Orthorhombic Ba2CaMn3O9 from first principles

The starting structure is that of Ba2SrTi3O9 (Cmm2), with Ti replaced by Mn, and Sr replaced by Ca.

VASP relaxed the atoms and the lattice in PBE+U, with PBE PAW potentials (O, Ca_pv, Mn_pv, Ba_sv_GW), a 520 eV cutoff, Gaussian smearing of 0.05 eV, U = 3.9 eV on Mn d and 5×5×5 k-points along the computed cell's own vectors. r2SCAN was run once at that geometry, with no U, from the same starting spins. The spins are collinear and spin–orbit coupling is left out, so no moment has an orbital part. An atom's moment is the part within a sphere round it, so the atoms' moments needn't add up to the cell's. In a test, such moments on V to Ni lay typically 0.2 to 0.4 μB from measured ordered moments. In a test, a search of spin orders like the one below ended with antiparallel spins for three in four known antiferromagnets, and with parallel ones for seven in eight ferromagnets.

Computing times, on virtual CPUs of a shared Intel Xeon server
Method | k-points | Work | Runs | Total CPU time
PBE+U (VASP) | 5×5×5 | 1 cell of 15 atoms, relaxed | 6 | 2.9 h
r2SCAN (VASP) | 5×5×5 | 1 cell of 15 atoms, fixed geometry | 1 | 52 min
A total includes any relaxation, mostly from another method's geometry, and further runs for band edges, spin states, other properties or references, whose cells and meshes can differ.

In a metal, r2SCAN tends to overstate moments. The PBE+U formation energy is against the pure elements, each relaxed by the same method but with no U on Mn. It includes the fitted corrections of Wang et al. (2021) that the Materials Project uses: −0.687 eV for each O and −1.668 eV for each Mn. In a test on known compounds, such values lay typically 0.05 eV per atom from measured enthalpies, and over 0.18 in one case of ten. It doesn't show whether the crystal is stable against other compounds.

The crystal is orthorhombic (Cmm2). Its 15-atom cell in fractional coordinates:
a, b, c = 8.543, 8.543, 4.297 Å; α, β, γ = 90°, 90°, 142.89°
O 0.1535 0.8465 0.9494
O 0.8465 0.1535 0.9494
O 0.5 0.5 0.9441
O 0.3301 0.1671 0.4498
O 0 0.5 0.484
O 0.6699 0.8329 0.4498
O 0.8329 0.6699 0.4498
O 0.5 0 0.484
O 0.1671 0.3301 0.4498
Ca 0 0 0.089
Mn 0.1634 0.8366 0.5272
Mn 0.8366 0.1634 0.5272
Mn 0.5 0.5 0.5244
Ba 0.6673 0.3327 0
Ba 0.3327 0.6673 0

Spin moments in μB, in the same order of atoms:
PBE+U: −0.08 −0.08 −0.06 −0.09 −0.06 −0.09 −0.09 −0.06 −0.09 0.03 3.24 3.24 3.16 0.00 0.00
r2SCAN: 0.02 0.02 0.04 −0.01 0.02 −0.01 −0.01 0.02 −0.01 0.03 2.90 2.90 2.84 0.00 0.00

Net spin moment of the 15-atom cell: PBE+U gives 9.16 μB, r2SCAN gives 9.02 μB
Formation energy: PBE+U gives −2.399 eV/atom
Volume: PBE+U gives 12.61 Å³ per atom

In PBE+U the state given has parallel spins, and no gap or one of under 0.1 eV. Its spins started with sizes of 5 μB on Mn. The crystal was first relaxed from a start with parallel spins, and two other patterns of signs were then tried at that geometry. The first state is the one given. The nearest other had antiparallel spins that don't cancel, with a net moment of 3.11 μB for this cell, and lay 56 meV per atom of Mn above it. An order that wasn't tried may lie lower. The relaxation kept the symmetry of the atoms and their starting spins. Any distortions of under 0.02 Å were then averaged out.